Relaxed structures: Sb2TaNbS8

Biaxial strain was applied to a sheet of Sb2TaNbS8 in its plane. Positive strain is tensile. Only the atoms relaxed in the strained cells.

A sheet of Sb2TaNbS8, -1% biaxial strain in its plane, relaxed in PBE:
12
Lattice="0 -7.1866 0 6.4967 3.5933 0 0 0 15.9218" pbc="T T F"
S 2.236 -3.604 6.545
S 5.215 -1.797 6.505
S 2.236 0.011 6.545
S 5.202 1.797 6.496
Sb 0 -3.593 7.961
Nb 3.248 -1.797 7.961
Sb 0 0 7.961
Ta 3.248 1.797 7.961
S 1.295 -5.39 9.426
S 4.26 -3.604 9.377
S 1.282 -1.797 9.417
S 4.26 0.011 9.377

A sheet of Sb2TaNbS8, -0.5% biaxial strain in its plane, relaxed in PBE:
12
Lattice="0 -7.2229 0 6.5295 3.6115 0 0 0 15.9218" pbc="T T F"
S 5.24 -1.806 6.513
S 5.226 1.806 6.504
S 2.25 -3.623 6.552
S 2.25 0.011 6.552
Sb 0 -3.611 7.961
Nb 3.265 -1.806 7.961
Sb 0 0 7.961
Ta 3.265 1.806 7.961
S 1.303 -5.417 9.418
S 4.279 -3.623 9.37
S 1.29 -1.806 9.409
S 4.279 0.011 9.37

A sheet of Sb2TaNbS8, +0.5% biaxial strain in its plane, relaxed in PBE:
12
Lattice="0 -7.2955 0 6.5951 3.6478 0 0 0 15.9218" pbc="T T F"
S 5.29 -1.824 6.53
S 5.275 1.824 6.52
S 2.278 -3.66 6.565
S 2.278 0.012 6.565
Sb 0 -3.648 7.961
Nb 3.298 -1.824 7.961
Sb 0 0 7.961
Ta 3.298 1.824 7.961
S 1.32 -5.472 9.402
S 4.317 -3.66 9.357
S 1.305 -1.824 9.392
S 4.317 0.012 9.357

A sheet of Sb2TaNbS8, +1% biaxial strain in its plane, relaxed in PBE:
12
Lattice="0 -7.3318 0 6.6279 3.6659 0 0 0 15.9218" pbc="T T F"
S 5.314 -1.833 6.538
S 5.3 1.833 6.528
S 2.292 -3.679 6.571
S 2.292 0.013 6.571
Sb 0 -3.666 7.961
Nb 3.314 -1.833 7.961
Sb 0 0 7.961
Ta 3.314 1.833 7.961
S 1.328 -5.499 9.394
S 4.336 -3.679 9.351
S 1.313 -1.833 9.384
S 4.336 0.013 9.351
